Crystal record: Cu2HgGeS2Se2 (Fmm2)

The starting structure is a calculated one from the Open Quantum Materials Database.

Structure relaxed by r2SCAN in the program VASP. Also run on that structure: the hybrid HSE06 (VASP). Relaxed separately: PBEsol (VASP) and the machine-learned potential SevenNet-0.

Computing times, on virtual CPUs of a shared Intel Xeon server
Method | k-points | One run
r2SCAN (VASP) | 8×8×8 | not given
r2SCAN (GPAW) | 8×8×8 | 11 min on 8 CPUs
PBEsol (VASP) | 8×8×8 | not given
LAK (VASP) | 8×8×8 | not given
v2-sregTM (VASP) | 8×8×8 | not given
B3PW91 (VASP) | 4×4×4 | not given
HSE06 (VASP) | 4×4×4 | not given
SevenNet-0 | n/a | under 1 s on 1 CPU
One run is the wall time to compute the 8-atom cell from scratch, at fixed geometry with those k-points, plus any analysis of its bands, orbitals and charges, which differs between methods.

Spin-orbit coupling is left out of the properties listed below, though the crystal holds Hg. The formation energy's elemental references include the S8 molecule.

data_Cu2HgGeS2Se2
_symmetry_space_group_name_H-M 'Fmm2'
_symmetry_Int_Tables_number 42
_cell_length_a 7.97
_cell_length_b 8.011
_cell_length_c 10.795
_cell_angle_alpha 90
_cell_angle_beta 90
_cell_angle_gamma 90
loop_
_atom_site_label
_atom_site_fract_x
_atom_site_fract_y
_atom_site_fract_z
S1 0.2757 0 0.1017
Cu1 0.25 0.25 0.001
Ge1 0 0 0.7315
Se1 0 0.2716 0.3736
Hg1 0 0 0.2347

Cu has 2 S at 2.29 and 2 Se at 2.43 Å; Hg has 2 S at 2.62 and 2 Se at 2.64 Å; Ge has 2 S at 2.27 and 2 Se at 2.39 Å.

Method | Band gap (eV) | Formation energy (eV/atom) | Volume per atom (Å³) | Bulk modulus (GPa)
r2SCAN | 0.21 | −0.336 | 21.54 | n/a
HSE06 | 0.86 | n/a | n/a | n/a
PBEsol | 0.07 | −0.277 | 21.12 | n/a
SevenNet-0 | n/a | −0.267 | 22.19 | 60

The r2SCAN gap is so narrow that the bands may be crossed or inverted. The hybrid B3PW91 in the program VASP disagrees on the band gap, giving 1.12 eV.

At 0 K, SevenNet-0 finds no imaginary vibration in a supercell of 64 atoms.